Relaxed structures: SiC

Biaxial strain was applied to SiC in the (0001) plane. Positive strain is tensile. The atoms and the rest of the lattice relaxed, so that the only stress is the imposed one.

SiC (P63mc), -1% biaxial strain in the (0001) plane, relaxed in PBE (VASP):
{"group": "P6_3mc", "cell": {"a": 3.061, "c": 5.084}, "sites": [["C", "2b", "1/3", "2/3", 0.8748], ["Si", "2b", "1/3", "2/3", 0.5002]]}

SiC (P63mc), -0.5% biaxial strain in the (0001) plane, relaxed in PBE (VASP):
{"group": "P6_3mc", "cell": {"a": 3.076, "c": 5.079}, "sites": [["C", "2b", "1/3", "2/3", 0.8751], ["Si", "2b", "1/3", "2/3", 0.4999]]}

SiC (P63mc), +1% biaxial strain in the (0001) plane, other dimensions held, relaxed in PBE (VASP):
{"group": "P6_3mc", "cell": {"a": 3.123, "c": 5.074}, "sites": [["C", "2b", "1/3", "2/3", 0.8759], ["Si", "2b", "1/3", "2/3", 0.4991]]}
